Relaxed structures: ZnSe

Biaxial strain was applied to ZnSe in the (001) plane. Positive strain is tensile. The atoms and the rest of the lattice relaxed, so that the only stress is the imposed one.

ZnSe (F-43m), -2% biaxial strain in the (001) plane, relaxed in r2SCAN (VASP):
{"group": "I-4m2", "cell": {"a": 3.927, "c": 5.8}, "sites": [["Se", "2c", 0, 0.5, 0.25], ["Zn", "2a", 0, 0, 0]]}

ZnSe (F-43m), -1% biaxial strain in the (001) plane, relaxed in r2SCAN (VASP):
{"group": "I-4m2", "cell": {"a": 3.967, "c": 5.732}, "sites": [["Se", "2c", 0, 0.5, 0.25], ["Zn", "2a", 0, 0, 0]]}

ZnSe (F-43m), +1% biaxial strain in the (001) plane, relaxed in r2SCAN (VASP):
{"group": "I-4m2", "cell": {"a": 4.047, "c": 5.602}, "sites": [["Se", "2c", 0, 0.5, 0.25], ["Zn", "2a", 0, 0, 0]]}

ZnSe (F-43m), +2% biaxial strain in the (001) plane, relaxed in r2SCAN (VASP):
{"group": "I-4m2", "cell": {"a": 4.087, "c": 5.535}, "sites": [["Se", "2c", 0, 0.5, 0.25], ["Zn", "2a", 0, 0, 0]]}

ZnSe (F-43m), +2% biaxial strain in the (001) plane, other dimensions held, relaxed in r2SCAN (VASP):
{"group": "I-4m2", "cell": {"a": 4.087, "c": 5.667}, "sites": [["Se", "2c", 0, 0.5, 0.25], ["Zn", "2a", 0, 0, 0]]}
